InFeF6 (P42nm)

The starting structure is that of LiFeF6 (P42nm), with Li replaced by In.

VASP relaxed the atoms and the lattice in PBE+U, with PBE PAW potentials (F, Fe_pv, In_d), a 520 eV cutoff, Gaussian smearing of 0.05 eV, U = 5.3 eV on Fe d and 5×5×3 k-points along the computed cell's own vectors. r2SCAN was run once at that geometry, with no U, from the same starting spins. The spins are collinear and spin–orbit coupling is left out, so no moment has an orbital part. An atom's moment is the part within a sphere round it, so the atoms' moments needn't add up to the cell's. In a test, such moments on V to Ni lay typically 0.2 to 0.4 μB from measured ordered moments. In a test, a search of spin orders like the one below ended with antiparallel spins for three in four known antiferromagnets, and with parallel ones for seven in eight ferromagnets.

Computing times, on virtual CPUs of a shared Intel Xeon server
Method | k-points | Work | Runs | Total CPU time
PBE+U (VASP) | 5×5×3 | 1 cell of 16 atoms, relaxed | 3 | 28 min
r2SCAN (VASP) | 5×5×3 | 1 cell of 16 atoms, fixed geometry | 1 | 28 min
A total includes any relaxation, mostly from another method's geometry, and further runs for band edges, spin states, other properties or references, whose cells and meshes can differ.

The PBE+U formation energy is against the pure elements, each relaxed by the same method but with no U on Fe. It includes the fitted corrections of Wang et al. (2021) that the Materials Project uses: −0.462 eV for each F and −2.256 eV for each Fe. In a test on known compounds, such values lay typically 0.05 eV per atom from measured enthalpies, and over 0.18 in one case of ten. It doesn't show whether the crystal is stable against other compounds.

Net spin moment of the 16-atom cell: PBE+U gives 10.00 μB, r2SCAN gives 10.00 μB
Formation energy: PBE+U gives −2.724 eV/atom
Volume: PBE+U gives 14.88 Å³ per atom

In PBE+U the state given has parallel spins, and a gap at the computed k-points. Its spins started with sizes of 5 μB on Fe. The crystal was first relaxed from a start with parallel spins, and one other pattern of signs was then tried at that geometry. The first state is the one given. The other had antiparallel spins that cancel, and lay within 1 meV per atom of Fe of it, above or below. So small a difference leaves the true order open. The relaxation kept the symmetry of the atoms and their starting spins. Any distortions of under 0.02 Å were then averaged out.

The crystal is tetragonal, P42nm (No. 102), with a = 5.076 Å, c = 9.239 Å. These and the sites are of the conventional cell, and the computed one has 16 atoms.

Element | Site | Position | Spin moment in PBE+U (μB) | Spin moment in r2SCAN (μB)
F | 4c | 0.2265, 0.7735, 0.1531 | 0.07 | 0.09
F | 4c | 0.3245, 0.3245, 0.3240 | 0.08 | 0.10
F | 4c | 0.2948, 0.2948, 0.0214 | 0.08 | 0.10
Fe | 2a | 0, 0, 0.6594 | 4.44 | 4.30
In | 2a | 0, 0, 0.0104 | 0.02 | 0.02